Trigonal Ba3ZnMnO6 from first principles

The starting structure is that of Sr3CoZnO6 (R-3c), with Co replaced by Mn, and Sr replaced by Ba.

Method
VASP relaxed the atoms and the lattice in PBE+U, with PBE PAW potentials (O, Mn_pv, Zn, Ba_sv_GW), a 520 eV cutoff, Gaussian smearing of 0.05 eV, U = 3.9 eV on Mn d and 3×3×3 k-points along the computed cell's own vectors. r2SCAN was run once at that geometry, with no U, from the same starting spins. The spins are collinear and spin–orbit coupling is left out, so no moment has an orbital part. An atom's moment is the part within a sphere round it, so the atoms' moments needn't add up to the cell's. In a test, such moments on V to Ni lay typically 0.2 to 0.4 μB from measured ordered moments. In a test, a search of spin orders like the one below ended with antiparallel spins for three in four known antiferromagnets, and with parallel ones for seven in eight ferromagnets.

Computing times, on virtual CPUs of a shared Intel Xeon server
Method | k-points | Work | Runs | Total CPU time
PBE+U (VASP) | 3×3×3 | 1 cell of 22 atoms, relaxed | 4 | 60 min
r2SCAN (VASP) | 3×3×3 | 1 cell of 22 atoms, fixed geometry | 1 | 37 min
A total includes any relaxation, mostly from another method's geometry, and further runs for band edges, spin states, other properties or references, whose cells and meshes can differ.

The PBE+U formation energy is against the pure elements, each relaxed by the same method but with no U on Mn. It includes the fitted corrections of Wang et al. (2021) that the Materials Project uses: −0.687 eV for each O and −1.668 eV for each Mn. In a test on known compounds, such values lay typically 0.05 eV per atom from measured enthalpies, and over 0.18 in one case of ten. It doesn't show whether the crystal is stable against other compounds.

Structure
The crystal is trigonal (R-3c). Its 22-atom cell in JSON:
{"lattice_angstrom": [[5.0981, 2.9434, 3.7516], [-5.0981, 2.9434, 3.7516], [0.0, -5.8868, 3.7516]], "species": ["O", "O", "O", "O", "O", "O", "O", "O", "O", "O", "O", "O", "Mn", "Mn", "Zn", "Zn", "Ba", "Ba", "Ba", "Ba", "Ba", "Ba"], "fractional": [[0.5361, 0.4086, 0.2322], [0.2322, 0.5361, 0.4086], [0.4086, 0.2322, 0.5361], [0.0361, 0.7322, 0.9086], [0.9086, 0.0361, 0.7322], [0.7322, 0.9086, 0.0361], [0.4639, 0.5914, 0.7678], [0.7678, 0.4639, 0.5914], [0.5914, 0.7678, 0.4639], [0.9639, 0.2678, 0.0914], [0.0914, 0.9639, 0.2678], [0.2678, 0.0914, 0.9639], [0.5, 0.5, 0.5], [0.0, 0.0, 0.0], [0.25, 0.25, 0.25], [0.75, 0.75, 0.75], [0.6099, 0.25, 0.8901], [0.8901, 0.6099, 0.25], [0.25, 0.8901, 0.6099], [0.1099, 0.3901, 0.75], [0.75, 0.1099, 0.3901], [0.3901, 0.75, 0.1099]]}

Spin moments in μB, in the same order of atoms:
PBE+U: −0.04 −0.04 −0.04 0.04 0.04 0.04 −0.04 −0.04 −0.04 0.04 0.04 0.04 3.15 −3.15 0.00 0.00 0.00 0.00 0.00 0.00 0.00 0.00
r2SCAN: −0.01 −0.01 −0.01 0.01 0.01 0.01 −0.01 −0.01 −0.01 0.01 0.01 0.01 2.91 −2.91 0.00 0.00 0.00 0.00 0.00 0.00 0.00 0.00

Results
Property | Method and value
Net spin moment of the 22-atom cell | PBE+U gives 0.00 μB, r2SCAN gives 0.00 μB
Formation energy | PBE+U gives −2.537 eV/atom
Volume | PBE+U gives 15.35 Å³ per atom

In PBE+U the state given has antiparallel spins that cancel, and a gap at the computed k-points. Its spins started with sizes of 5 μB on Mn. The crystal was first relaxed from a start with parallel spins, and one other pattern of signs was then tried at that geometry. That lay 4 meV per atom of Mn below the first state, so it was relaxed in its turn and is the one given. The first had parallel spins, with a net moment of 6.00 μB for this cell. So small a difference leaves the true order open. The relaxation kept the symmetry of the atoms and their starting spins. Any distortions of under 0.02 Å were then averaged out.